Relaxed structures: Mn6Al19Ga

A second Ga atom was put on Al sites at different distances from the first, in Ga-doped Mn3Al10. All runs used one cell of 26 atoms, in which the atoms and the lattice relaxed.

Mn6Al19Ga (Cm), spin-polarized, relaxed in r2SCAN:
{"group": "Cm", "cell": {"a": 12.978, "b": 7.506, "c": 7.847, "beta": 90.04}, "sites": [["Al", "2a", 0.0006, 0, 0.5003], ["Al", "2a", 0.0429, 0.5, 0.7488], ["Al", "2a", 0.2023, 0, 0.9386], ["Al", "2a", 0.2974, 0.5, 0.4373], ["Al", "2a", 0.2974, 0.5, 0.0622], ["Al", "2a", 0.4565, 0, 0.2506], ["Al", "2a", 0.4997, 0.5, 0.0001], ["Al", "4b", 0.1008, 0.3034, 0.0623], ["Al", "4b", 0.1016, 0.3038, 0.4371], ["Al", "4b", 0.2281, 0.3147, 0.7508], ["Al", "4b", 0.2716, 0.1856, 0.2485], ["Al", "4b", 0.3986, 0.1966, 0.9375], ["Al", "4b", 0.3993, 0.1972, 0.5622], ["Ga", "2a", 0.2046, 0, 0.5633], ["Mn", "2a", 0.1183, 0, 0.2495], ["Mn", "2a", 0.3813, 0.5, 0.7495], ["Mn", "4b", 0.0586, 0.178, 0.7508], ["Mn", "4b", 0.4409, 0.3224, 0.2506]]}

Mn6Al19Ga (Cm), spin-polarized, relaxed in PBEsol:
{"group": "Cm", "cell": {"a": 12.901, "b": 7.449, "c": 7.725, "beta": 90.0}, "sites": [["Al", "2a", 0.0005, 0, 0.5002], ["Al", "2a", 0.0429, 0.5, 0.7489], ["Al", "2a", 0.1999, 0, 0.9362], ["Al", "2a", 0.3, 0.5, 0.0644], ["Al", "2a", 0.3001, 0.5, 0.4355], ["Al", "2a", 0.4566, 0, 0.2508], ["Al", "2a", 0.4996, 0.5, 0.9998], ["Al", "4b", 0.0996, 0.2997, 0.0644], ["Al", "4b", 0.1003, 0.3, 0.4351], ["Al", "4b", 0.2283, 0.3144, 0.7504], ["Al", "4b", 0.2714, 0.1855, 0.2492], ["Al", "4b", 0.4, 0.2001, 0.9353], ["Al", "4b", 0.4005, 0.2006, 0.5645], ["Ga", "2a", 0.2014, 0, 0.5658], ["Mn", "2a", 0.12, 0, 0.2494], ["Mn", "2a", 0.3789, 0.5, 0.7492], ["Mn", "4b", 0.0603, 0.1805, 0.7504], ["Mn", "4b", 0.4396, 0.3189, 0.2507]]}

Mn3Al9Ga (Cm), close pair, spin-polarized, relaxed in r2SCAN:
{"group": "Cm", "cell": {"a": 12.995, "b": 7.51, "c": 7.826, "beta": 90.04}, "sites": [["Al", "2a", 0.0003, 0, 0.9998], ["Al", "2a", 0.0435, 0.5, 0.7493], ["Al", "2a", 0.2025, 0, 0.9381], ["Al", "2a", 0.2038, 0, 0.5629], ["Al", "2a", 0.2978, 0.5, 0.0611], ["Al", "2a", 0.4572, 0, 0.2514], ["Al", "4b", 0.1012, 0.3039, 0.4377], ["Al", "4b", 0.1013, 0.3035, 0.0623], ["Al", "4b", 0.2285, 0.3142, 0.7514], ["Al", "4b", 0.2719, 0.1854, 0.2493], ["Al", "4b", 0.398, 0.1955, 0.5629], ["Al", "4b", 0.3992, 0.1966, 0.9378], ["Ga", "2a", 0.0001, 0, 0.5], ["Ga", "2a", 0.2931, 0.5, 0.436], ["Mn", "2a", 0.1191, 0, 0.2508], ["Mn", "2a", 0.3815, 0.5, 0.7496], ["Mn", "4b", 0.0594, 0.1783, 0.7491], ["Mn", "4b", 0.4412, 0.3217, 0.2499]]}

Mn3Al9Ga (Cm), close pair, spin-polarized, relaxed in PBEsol:
{"group": "Cm", "cell": {"a": 12.91, "b": 7.449, "c": 7.708, "beta": 90.01}, "sites": [["Al", "2a", 0.0428, 0.5, 0.251], ["Al", "2a", 0.1996, 0, 0.0636], ["Al", "2a", 0.2992, 0.5, 0.5646], ["Al", "2a", 0.3003, 0.5, 0.9358], ["Al", "2a", 0.4567, 0, 0.7494], ["Al", "2a", 0.4997, 0.5, 0.0001], ["Al", "4b", 0.0995, 0.2995, 0.9356], ["Al", "4b", 0.1005, 0.3001, 0.5647], ["Al", "4b", 0.2284, 0.3143, 0.2491], ["Al", "4b", 0.2713, 0.1857, 0.7513], ["Al", "4b", 0.4001, 0.2003, 0.0647], ["Al", "4b", 0.4002, 0.1998, 0.4355], ["Ga", "2a", 0.2032, 0, 0.4339], ["Ga", "2a", 0.4997, 0.5, 0.5001], ["Mn", "2a", 0.1202, 0, 0.7492], ["Mn", "2a", 0.3787, 0.5, 0.2517], ["Mn", "4b", 0.0606, 0.1803, 0.2509], ["Mn", "4b", 0.4394, 0.3185, 0.7485]]}

Mn3Al9Ga (C2/m), middle pair, spin-polarized, relaxed in r2SCAN:
{"group": "C2/m", "cell": {"a": 12.966, "b": 7.505, "c": 7.856, "beta": 90.09}, "sites": [["Al", "2a", 0, 0, 0], ["Al", "2c", 0, 0, 0.5], ["Al", "4i", 0.0432, 0.5, 0.7481], ["Al", "4i", 0.2024, 0, 0.9389], ["Al", "8j", 0.101, 0.3033, 0.0624], ["Al", "8j", 0.1011, 0.3031, 0.4376], ["Al", "8j", 0.2282, 0.3141, 0.7525], ["Ga", "4i", 0.2048, 0, 0.5634], ["Mn", "4i", 0.1186, 0, 0.25], ["Mn", "8j", 0.0586, 0.178, 0.7502]]}

Mn3Al9Ga (C2/m), middle pair, spin-polarized, relaxed in PBEsol:
{"group": "C2/m", "cell": {"a": 12.898, "b": 7.443, "c": 7.728, "beta": 90.0}, "sites": [["Al", "2a", 0, 0, 0], ["Al", "2c", 0, 0, 0.5], ["Al", "4i", 0.0432, 0.5, 0.2519], ["Al", "4i", 0.1999, 0, 0.0637], ["Al", "8j", 0.0997, 0.2999, 0.9354], ["Al", "8j", 0.0999, 0.2997, 0.5648], ["Al", "8j", 0.2285, 0.3142, 0.2486], ["Ga", "4i", 0.2015, 0, 0.4344], ["Mn", "4i", 0.1206, 0, 0.7497], ["Mn", "8j", 0.0605, 0.1807, 0.2503]]}

Mn3Al9Ga (Cc), far pair, spin-polarized, relaxed in r2SCAN:
{"group": "Cc", "cell": {"a": 7.489, "b": 12.998, "c": 7.857, "beta": 90.09}, "sites": [["Al", "4a", 0.0001, 0.2015, 0.4381], ["Al", "4a", 0.0004, 0.4571, 0.7508], ["Al", "4a", 0.186, 0.2711, 0.7528], ["Al", "4a", 0.1958, 0.3989, 0.0616], ["Al", "4a", 0.3028, 0.1012, 0.9382], ["Al", "4a", 0.3042, 0.1012, 0.5627], ["Al", "4a", 0.3155, 0.2285, 0.2486], ["Al", "4a", 0.4995, 0.4995, 0.4995], ["Al", "4a", 0.4997, 0.2973, 0.5628], ["Ga", "4a", 0.1937, 0.3975, 0.4368], ["Mn", "4a", 0.001, 0.1183, 0.7486], ["Mn", "4a", 0.178, 0.0594, 0.2499], ["Mn", "4a", 0.3233, 0.4403, 0.7496]]}

Mn3Al9Ga (Cc), far pair, spin-polarized, relaxed in PBEsol:
{"group": "Cc", "cell": {"a": 7.445, "b": 12.898, "c": 7.729, "beta": 90.01}, "sites": [["Al", "4a", 0, 0.1993, 0.5643], ["Al", "4a", 0.0001, 0.0004, 0], ["Al", "4a", 0.0003, 0.2002, 0.935], ["Al", "4a", 0.1848, 0.2716, 0.2512], ["Al", "4a", 0.1999, 0.4001, 0.9354], ["Al", "4a", 0.2009, 0.4, 0.5643], ["Al", "4a", 0.3005, 0.0999, 0.4358], ["Al", "4a", 0.314, 0.2286, 0.748], ["Al", "4a", 0.4995, 0.0428, 0.7495], ["Ga", "4a", 0.3017, 0.1009, 0.0656], ["Mn", "4a", 0.0003, 0.1206, 0.2511], ["Mn", "4a", 0.18, 0.0599, 0.7499], ["Mn", "4a", 0.3181, 0.4394, 0.2498]]}
